Computed properties of La2Au2AlInGa4 (Pmm2)

This crystal was derived from LaAuInGa2 (Imm2) by making a 1 + 1 superlattice of In and Al (001) planes ({001} on the underlying tetragonal axes).

Method
Our DFT code relaxed the cell in r2SCAN, with our DFT code's soft PAW datasets, plane waves to 500 eV, Gaussian smearing of 0.1 eV. A copy was also relaxed with the hybrid HSE06 (our DFT code), PBEsol (our DFT code) and the machine-learned potential MACE-MPA-0.

Computing times, on virtual CPUs of a shared AMD EPYC server
Method | k-points | One run
r2SCAN (our DFT code) | 7×7×3 | 92 s on 1 CPU
r2SCAN (VASP) | 7×7×3 | not given
PBEsol (our DFT code) | 7×7×3 | 58 s on 1 CPU
SCAN+rVV10 (VASP) | 7×7×3 | not given
r2SCAN+SOC (our DFT code) | 7×7×3 | 1.9 min on 2 CPUs
HSE06 (our DFT code) | 7×7×3 | 61 s on 6 CPUs
HISS (our DFT code) | 7×7×3 | 86 s on 6 CPUs
MACE-MPA-0 | n/a | under 1 s on 1 CPU
One run is the wall time to compute the 10-atom cell from scratch, at fixed geometry with those k-points, plus any analysis of its bands, orbitals and charges, which differs between methods.

HSE06 tends to make a metal's bands too wide and its moments too large, so a GGA is often nearer to measurement. The density of states is a broadened average over interpolated bands, and can be 20% or more from the value at the Fermi level itself.

Structure
The crystal is orthorhombic (Pmm2). Its primitive cell in extended XYZ format, in Å:
10
Lattice="4.3829 0 0 0 4.3977 0 0 0 11.0668" pbc="T T T"
Ga 0 0 4.398
Ga 2.191 2.199 10.11
Ga 0 2.199 2.905
Ga 2.191 0 8.415
Al 2.191 0 2.846
In 0 2.199 8.455
La 2.191 2.199 5.444
La 0 0 0.065
Au 2.191 2.199 1.56
Au 0 0 6.899

Properties
Property | r2SCAN | HSE06 | PBEsol | MACE-MPA-0
Formation energy (eV/atom) | −0.715 | −0.718 | −0.666 | −0.643
Volume per atom (Å³) | 21.33 | 21.40 | 20.84 | 21.86
Bulk modulus (GPa) | n/a | n/a | n/a | 75
Density of states within 0.4 eV of E_F (states/eV per atom) | 0.28 | 0.23 | 0.30 | n/a

It has no band gap in r2SCAN. It has none in HSE06 or HISS either.

Stability
At 0 K, MACE-MPA-0 finds no imaginary vibration in a supercell of 40 atoms.